Relaxed structures: Ga3AlB2P6

In Ga3AlB2P6, every Ga atom was replaced by In or Sb. Each began in the structure of Ga3AlB2P6, and the atoms and the lattice relaxed within its symmetry.

Sb3AlB2P6 (Cm), held on the lattice of Ga3AlB2P6, relaxed in PBE:
{"group": "Cm", "cell": {"a": 6.342, "b": 10.996, "c": 6.375, "beta": 109.25}, "sites": [["Al", "2a", 0.4408, 0.5, 0.0906], ["B", "4b", 0.4277, 0.1616, 0.9935], ["P", "2a", 0.0318, 0, 0.7598], ["P", "2a", 0.3378, 0, 0.0758], ["P", "4b", 0.2468, 0.3031, 0.023], ["P", "4b", 0.4656, 0.1621, 0.6999], ["Sb", "2a", 0.1165, 0.5, 0.4777], ["Sb", "4b", 0.0214, 0.1571, 0.4566]]}
